Sr2CaFe3Si6 (C2/m)

This crystal was derived from SrNiSi2 (R-3m) by replacing 33.3% of the Sr by Ca in an ordered pattern, then replacing Ni by Pd, then replacing Pd by Fe.

How was it computed?
Structure relaxed by PBEsol in a DFT program. Relaxed separately: r2SCAN.

Computing times, on virtual CPUs of a shared AMD EPYC server
Method | k-points | One run
PBEsol | 6×5×5 | 61 s on 1 CPU
r2SCAN | 6×5×5 | 54 s on 1 CPU
PBEsol+DMFT (w2dynamics) | 6×6×6 | not given
One run is the wall time to compute the 12-atom cell from scratch, at fixed geometry with those k-points, plus any analysis of its bands, orbitals and charges, which differs between methods. DMFT's k-points and times are for primitive cells, which can have fewer atoms, and one run covers its bands and all the iterations of its loop.

PBEsol: This metal's phonons change too much with the k-mesh or smearing to give. The properties listed below are for a state with no moment on Fe. The density of states is a broadened average over interpolated bands, and can be 20% or more from the value at the Fermi level itself.

What does the calculation predict?
Property | PBEsol | r2SCAN
Formation energy (eV/atom) | −0.459 | −0.267
Volume per atom (Å³) | 17.76 | 18.16
Bulk modulus (GPa) | 95 | 96
Density of states within 0.4 eV of E_F (states/eV per atom) | 0.68 | 0.65

It has no band gap in PBEsol, and the states at the Fermi level are mainly Fe d and Si p. The machine-learned potential SevenNet-l3i5 has no result, as it relaxes the parent to another structure. Dynamical mean-field theory (PBEsol+DMFT in w2dynamics; U = 6.6 eV and J = 0.82 eV on Fe d) describes the paramagnet at 600 K. Such results depend on U and J. The paramagnet is a Fermi liquid. It has a mass enhancement of 1.3 and no large unscreened d moment.

What is known of its stability?
At 0 K, PBEsol finds no imaginary vibration at the zone centre.

Where are the atoms?
The crystal is monoclinic (C2/m). Its primitive cell in extended XYZ format, in Å:
12
Lattice="-1.9425 -1.1215 -5.4317 0.0001 6.7312 0 5.8295 3.3657 0.0001" pbc="T T T"
Si 1.932 5.616 -2.151
Si 3.898 2.25 -2.146
Si 0 2.231 -2.151
Si -0.011 -0.006 -3.285
Si 1.955 3.359 -3.281
Si 3.887 6.744 -3.281
Fe 1.944 1.122 -2.716
Fe 3.886 4.49 -2.716
Fe 0.001 4.486 -2.716
Ca 0 0 0
Sr 1.943 3.366 0
Sr 3.886 6.731 0